Relaxed structures: CoVO4

In CoVO4, one V atom in 6 was replaced by Ti, Sn or Hf. All runs used one cell of 36 atoms, in which the atoms and the lattice relaxed.

Ti substituting for V in CoVO4 (C2/m), 1 in 6, spin-polarized, relaxed in r2SCAN:
36
Lattice="-1.9218 -3.6751 5.9446 3.9046 1.8394 5.9449 -5.8268 5.5149 0.0021" pbc="T T T"
O -2.157 1.863 1.823
Co -4.031 5.509 1.919
O -0.055 0.004 2.067
O -3.71 3.679 2.148
O -1.906 -0.005 3.752
O -4.02 1.83 3.793
O -3.997 5.513 3.816
O -1.853 3.673 3.883
Co -3.712 0.006 4.013
Co -3.702 3.665 4.045
O 0.25 1.904 4.123
O -5.577 3.608 4.1
Ti -0.22 -0.003 4.351
V -6.049 1.831 4.383
V -0.23 3.688 4.373
O -3.563 0.014 5.87
O 2.209 1.839 5.912
O -3.625 3.671 5.888
O -6.065 1.811 6.023
O -0.244 3.724 6.012
O -0.319 -0.022 6.096
V -3.601 0.002 7.509
V -3.619 3.642 7.528
V 2.211 1.881 7.568
Co -0.108 -0.004 7.848
O 1.698 -0.008 7.772
O -4.068 1.83 7.791
Co -0.145 3.693 7.843
O -1.979 0.004 8.031
O -1.993 3.681 7.988
O 0.191 -1.847 8.106
O 0.156 1.85 8.063
O -0.097 0.01 9.745
O -3.771 3.681 9.822
Co 0.201 -1.831 10.009
O -1.693 1.843 10.037

Ti substituting for V in CoVO4 (C2/m), 1 in 6, spin-polarized, relaxed in PBEsol:
36
Lattice="-1.9196 -3.652 5.9286 3.9102 1.8264 5.9312 -5.8296 5.4781 -0.0022" pbc="T T T"
O -2.181 1.843 1.807
Co -4.043 5.479 1.902
O -0.047 0.003 2.059
O -3.71 3.654 2.147
O -1.917 -0.001 3.734
O -4.025 1.814 3.767
O -3.998 5.477 3.79
O -1.858 3.644 3.852
Co -3.699 0.004 4.015
Co -3.682 3.638 4.037
O 0.272 1.89 4.116
O -5.553 3.584 4.093
Ti -0.213 -0.004 4.34
V -6.056 1.818 4.367
V -0.226 3.664 4.36
O -3.567 0.016 5.836
O 2.225 1.827 5.882
O -3.588 3.636 5.85
O -6.063 1.807 6.017
O -0.262 3.692 6.008
O -0.285 -0.021 6.06
V -3.605 -0.002 7.487
V 2.216 1.83 7.549
V -3.615 3.65 7.499
Co -0.15 -0.007 7.829
O 1.723 -0.015 7.75
O -4.083 1.825 7.768
Co -0.155 3.659 7.813
O -1.978 -0.005 7.999
O -1.984 3.654 7.989
O 0.202 -1.828 8.098
O 0.161 1.826 8.055
O -0.123 0.014 9.733
O -3.78 3.662 9.811
Co 0.221 -1.815 10
O -1.678 1.832 10.02

Ti substituting for V in CoVO4 (C2/m), 1 in 6, spin-polarized, relaxed in HSE06:
36
Lattice="-1.9191 -3.6722 5.9495 3.8837 1.8388 5.9453 -5.8024 5.5105 0.0074" pbc="T T T"
O -2.147 1.865 1.829
Co -4.007 5.504 1.934
O -0.072 0.004 2.054
O -3.695 3.676 2.149
O -1.889 0.004 3.757
O -4.009 1.829 3.791
O -3.987 5.51 3.819
O -1.835 3.672 3.916
Co -3.705 0.007 4
Co -3.706 3.66 4.036
O 0.244 1.906 4.129
O -5.565 3.604 4.106
Ti -0.224 -0.002 4.368
V -6.022 1.827 4.398
V -0.232 3.687 4.379
O -3.556 0.015 5.903
O 2.188 1.844 5.945
O -3.632 3.661 5.917
O -6.035 1.81 6.013
O -0.232 3.723 5.994
O -0.313 -0.025 6.109
V -3.595 0.003 7.512
V -3.615 3.629 7.527
V 2.195 1.893 7.572
O 1.678 -0.011 7.78
O -4.055 1.828 7.801
Co -0.095 -0.004 7.856
Co -0.14 3.692 7.853
O -1.992 0.004 8.027
O -2.01 3.681 7.962
O 0.183 -1.836 8.109
O 0.148 1.839 8.061
O -0.094 0.009 9.733
O -3.744 3.67 9.852
Co 0.182 -1.829 10.004
O -1.695 1.841 10.044

Sn substituting for V in CoVO4 (C2/m), 1 in 6, spin-polarized, relaxed in r2SCAN:
36
Lattice="-1.9383 -3.6926 6.0344 3.9032 1.8566 6.0283 -5.8411 5.549 0.0185" pbc="T T T"
O -2.17 1.876 1.829
Co -4.019 5.553 1.922
O -0.042 0.004 2.127
O -3.689 3.681 2.231
O -1.949 -0.008 3.672
O -4.03 1.828 3.83
O -1.848 3.683 4.017
O -3.954 5.552 4.03
Co -3.718 0.007 4.067
Co -3.684 3.655 4.135
O -5.55 3.586 4.181
O 0.3 1.971 4.272
Sn -0.15 0.003 4.394
V -6.071 1.812 4.426
V -0.227 3.754 4.481
O -3.555 0.036 5.958
O -6.198 1.788 6.048
O 2.279 1.914 6.007
O -3.647 3.625 5.987
O -0.232 3.814 6.124
O -0.558 -0.088 6.298
V -3.644 -0.022 7.6
V -3.647 3.742 7.627
V 2.186 1.87 7.667
O 1.695 -0.002 7.767
O -4.152 1.854 7.89
Co -0.191 -0.001 7.967
Co -0.152 3.727 7.965
O -2.018 3.737 8.077
O -2.061 0.001 8.225
O 0.128 1.854 8.175
O 0.17 -1.812 8.281
O -0.113 0.038 9.9
O -3.781 3.728 9.914
Co 0.231 -1.794 10.191
O -1.712 1.865 10.179

Sn substituting for V in CoVO4 (C2/m), 1 in 6, spin-polarized, relaxed in PBEsol (doubtful):
36
Lattice="-1.9462 -3.6818 5.9773 3.9072 1.8266 5.9524 -5.8611 5.5164 0.0097" pbc="T T T"
O -2.214 1.876 1.774
Co -4.065 5.519 1.936
O -0.064 0.01 2.115
O -3.723 3.682 2.172
O -1.991 0.008 3.629
O -4.06 1.816 3.777
O -3.964 5.515 3.845
O -1.871 3.648 3.892
Co -3.732 0.016 4.04
O -5.546 3.562 4.122
Co -3.686 3.63 4.063
O 0.32 1.957 4.196
Sn -0.177 0.01 4.348
V -6.087 1.814 4.443
V -0.243 3.729 4.389
O -3.546 0.039 5.877
O 2.253 1.855 5.909
O -3.626 3.617 5.881
O -0.298 3.759 6.037
O -6.123 1.808 6.093
O -0.57 -0.316 6.215
V -3.649 -0.004 7.532
V -3.66 3.657 7.532
V 2.162 1.846 7.577
O 1.665 -0.037 7.706
O -4.131 1.828 7.826
Co -0.195 3.685 7.841
Co -0.19 -0.045 7.878
O -2.032 3.676 8.012
O -2.046 -0.013 8.141
O 0.11 1.827 8.071
O 0.193 -1.859 8.194
O -0.133 0.032 9.791
O -3.798 3.706 9.877
Co 0.241 -1.8 10.081
O -1.725 1.85 10.097

Sn substituting for V in CoVO4 (C2/m), 1 in 6, spin-polarized, relaxed in HSE06 (doubtful):
36
Lattice="-1.938 -3.6811 6.0107 3.9022 1.8367 5.9958 -5.8409 5.5185 0.0103" pbc="T T T"
O -2.196 1.865 1.807
Co -4.017 5.518 1.966
O -0.083 -0.002 2.1
O -3.708 3.683 2.18
O -1.977 0.001 3.661
O -4.039 1.821 3.806
O -3.954 5.516 3.876
Co -3.744 0.005 4.031
O -1.833 3.65 3.974
Co -3.694 3.631 4.071
O 0.3 1.943 4.212
O -5.547 3.565 4.171
Sn -0.176 -0.003 4.316
V -0.234 3.722 4.439
V -6.063 1.803 4.484
O -3.561 0.03 5.951
O 2.225 1.863 5.996
O -3.63 3.618 5.952
O -6.073 1.805 6.103
O -0.254 3.753 6.054
O -0.457 -0.085 6.257
V -3.639 -0.005 7.564
V 2.163 1.849 7.629
V -3.642 3.67 7.565
O 1.689 -0.028 7.772
Co -0.167 -0.024 7.927
O -4.098 1.838 7.883
Co -0.162 3.694 7.92
O -2.047 3.696 8.027
O -2.061 -0.017 8.136
O 0.108 1.818 8.126
O 0.188 -1.832 8.226
O -0.125 0.018 9.847
O -3.754 3.703 9.993
Co 0.215 -1.799 10.12
O -1.731 1.85 10.158

Hf substituting for V in CoVO4 (C2/m), 1 in 6, spin-polarized, relaxed in r2SCAN:
36
Lattice="-1.9321 -3.6929 5.9977 3.9257 1.8476 5.9976 -5.8625 5.5455 0.0031" pbc="T T T"
O -2.185 1.881 1.802
Co -4.036 5.541 1.937
O -0.063 0.009 2.075
O -3.715 3.699 2.166
O -1.986 0.017 3.689
O -4.05 1.829 3.796
O -3.96 5.539 3.836
O -1.863 3.674 3.938
Co -3.753 0.017 4.025
O -5.582 3.566 4.122
Co -3.704 3.658 4.067
O 0.286 1.971 4.179
Hf -0.199 -0.005 4.388
V -6.084 1.814 4.443
V -0.242 3.736 4.423
O -3.55 0.033 5.914
O -3.659 3.684 5.93
O 2.219 1.847 5.969
O -6.087 1.818 6.086
O -0.253 3.769 6.064
O -0.387 -0.069 6.267
V -3.619 0.004 7.556
V 2.203 1.89 7.632
V -3.644 3.672 7.573
O 1.702 -0.015 7.839
O -4.09 1.844 7.85
Co -0.158 3.716 7.899
Co -0.117 -0.013 7.964
O -2.02 3.704 8.029
O -2.018 0.005 8.147
O 0.122 1.857 8.124
O 0.212 -1.855 8.208
O -0.092 0.025 9.851
O -3.779 3.706 9.936
Co 0.231 -1.821 10.111
O -1.721 1.858 10.135

Hf substituting for V in CoVO4 (C2/m), 1 in 6, spin-polarized, relaxed in PBEsol:
36
Lattice="-1.9285 -3.6723 5.981 3.9302 1.836 5.984 -5.8622 5.512 -0.002" pbc="T T T"
O -2.204 1.861 1.788
Co -4.048 5.512 1.919
O -0.057 0.005 2.066
O -3.711 3.675 2.167
O -1.995 0.011 3.684
O -4.054 1.813 3.774
O -3.953 5.507 3.81
O -1.861 3.651 3.895
Co -3.739 0.016 4.031
O -5.555 3.543 4.116
Co -3.679 3.635 4.062
O 0.305 1.959 4.17
Hf -0.19 -0.006 4.369
V -6.088 1.804 4.427
V -0.235 3.714 4.413
O -3.559 0.032 5.88
O 2.236 1.834 5.935
O -3.617 3.658 5.892
O -6.088 1.81 6.079
O -0.273 3.742 6.061
O -0.349 -0.062 6.23
V -3.618 -0.001 7.535
V -3.636 3.67 7.546
V 2.206 1.845 7.606
O 1.714 -0.017 7.812
O -4.099 1.837 7.822
Co -0.154 -0.014 7.946
Co -0.167 3.688 7.871
O -2.007 3.679 8.03
O -2.006 -0.004 8.105
O 0.131 1.84 8.121
O 0.223 -1.839 8.201
O -0.121 0.03 9.842
O -3.784 3.692 9.914
Co 0.252 -1.807 10.101
O -1.705 1.848 10.115

Hf substituting for V in CoVO4 (C2/m), 1 in 6, spin-polarized, relaxed in HSE06:
36
Lattice="-1.9267 -3.6891 6.0072 3.9087 1.8473 6.0062 -5.8402 5.5415 0.006" pbc="T T T"
O -2.176 1.88 1.811
Co -4.009 5.538 1.955
O -0.081 0.012 2.073
O -3.698 3.698 2.169
O -1.981 0.02 3.689
O -4.036 1.829 3.794
O -3.946 5.536 3.842
Co -3.75 0.015 4.009
O -1.839 3.675 3.978
O -5.566 3.56 4.126
Co -3.704 3.654 4.059
O 0.284 1.972 4.189
Hf -0.205 -0.006 4.401
V -0.238 3.735 4.438
V -6.056 1.811 4.464
O -3.539 0.034 5.952
O 2.198 1.848 6.013
O -3.662 3.678 5.957
O -6.053 1.82 6.083
O -0.236 3.767 6.055
O -0.366 -0.084 6.289
V -3.611 0.01 7.564
V 2.19 1.901 7.649
V -3.638 3.668 7.572
O 1.689 -0.016 7.856
O -4.075 1.847 7.863
Co -0.148 3.716 7.917
Co -0.104 -0.011 7.975
O -2.037 3.709 8.006
O -2.03 0.01 8.139
O 0.111 1.846 8.126
O 0.211 -1.843 8.224
O -0.093 0.021 9.855
O -3.747 3.7 9.986
Co 0.219 -1.817 10.117
O -1.722 1.858 10.154
